Crystal record: Rh2AuGe (Fm-3m)

Rh2AuGe was modelled from Rh2CuGe (Fm-3m) by replacing Cu by Au.

How was it computed?
Structure relaxed by r2SCAN in our DFT code. Relaxed separately: the hybrid HSE06 (our DFT code), PBEsol (GPAW) and PBEsol+SOC (our DFT code).

Computing times, on virtual CPUs of a shared AMD EPYC server
Method | k-points | One run
r2SCAN (our DFT code) | 10×10×10 | 22 s on 1 CPU
r2SCAN (VASP) | 10×10×10 | not given
PBEsol (GPAW) | 10×10×10 | not given
PBEsol+SOC (our DFT code) | 10×10×10 | 16 s on 1 CPU
rSCAN (VASP) | 10×10×10 | not given
HSE06 (our DFT code) | 8×8×8 | 21 s on 4 CPUs
RPA@r2SCAN (VASP) | n/a | not given
PBEsol+DMFT (w2dynamics) | 16×16×16 | not given
One run is the wall time to compute the 4-atom cell from scratch, at fixed geometry with those k-points, plus any analysis of its bands, orbitals and charges, which differs between methods. The RPA's time for a cell covers about twenty starts of its program, on the primitive cell and several k-meshes, which count as one run. DMFT's k-points and times are for primitive cells, which can have fewer atoms, and one run covers its bands and all the iterations of its loop.

A machine-learned potential finds that this structure, once disturbed, distorts and gains at least 22 meV per atom. The Fermi velocity is from interpolated bands, which at times puts it 10 to 20% too low. HSE06 tends to make a metal's bands too wide and its moments too large, so a GGA is often nearer to measurement. The density of states is a broadened average over interpolated bands, and can be 20% or more from the value at the Fermi level itself.

What does the calculation predict?
Property | r2SCAN | HSE06 | PBEsol | PBEsol+SOC
Formation energy (eV/atom) | −0.112 | −0.243 | −0.138 | −0.158
Volume per atom (Å³) | 14.85 | 14.65 | 14.80 | 14.59
Density of states at E_F (states/eV per atom) | 0.53 | 0.25 | 0.62 | 0.60
Highest phonon at Γ (cm⁻¹) | n/a | 193 | 190 | 191
Mean Fermi velocity (10⁵ m/s) | 4.0 | 7.1 | 3.7 | 3.6

It has no band gap in r2SCAN, and the states at the Fermi level are mainly Rh d. It has none in HSE06 either. The machine-learned potential SevenNet-0 disagrees on the highest TO phonon at Γ, giving 136 cm⁻¹. Dynamical mean-field theory (PBEsol+DMFT in w2dynamics; U = 4.5 eV and J = 0.67 eV on Rh d) describes the paramagnet at 600 K. Such results depend on U and J. The paramagnet is a Fermi liquid. It has a mass enhancement of 1.1 and no large unscreened d moment.

What is known of its stability?
At 0 K, r2SCAN finds it unstable against strain. The RPA's numerical error is about 5 meV per atom in a crystal with a clear gap and 15 in one without, or at times three times that, so it doesn't resolve smaller differences. In RPA@r2SCAN (VASP), at the r2SCAN geometry, this crystal's formation energy from the elements is −0.128 eV/atom.

Where are the atoms?
data_Rh2AuGe
_symmetry_space_group_name_H-M 'Fm-3m'
_symmetry_Int_Tables_number 225
_cell_length_a 6.193
_cell_length_b 6.193
_cell_length_c 6.193
_cell_angle_alpha 90
_cell_angle_beta 90
_cell_angle_gamma 90
loop_
_atom_site_label
_atom_site_fract_x
_atom_site_fract_y
_atom_site_fract_z
Au1 0 0 0
Ge1 0 0 0.5
Rh1 0.25 0.25 0.25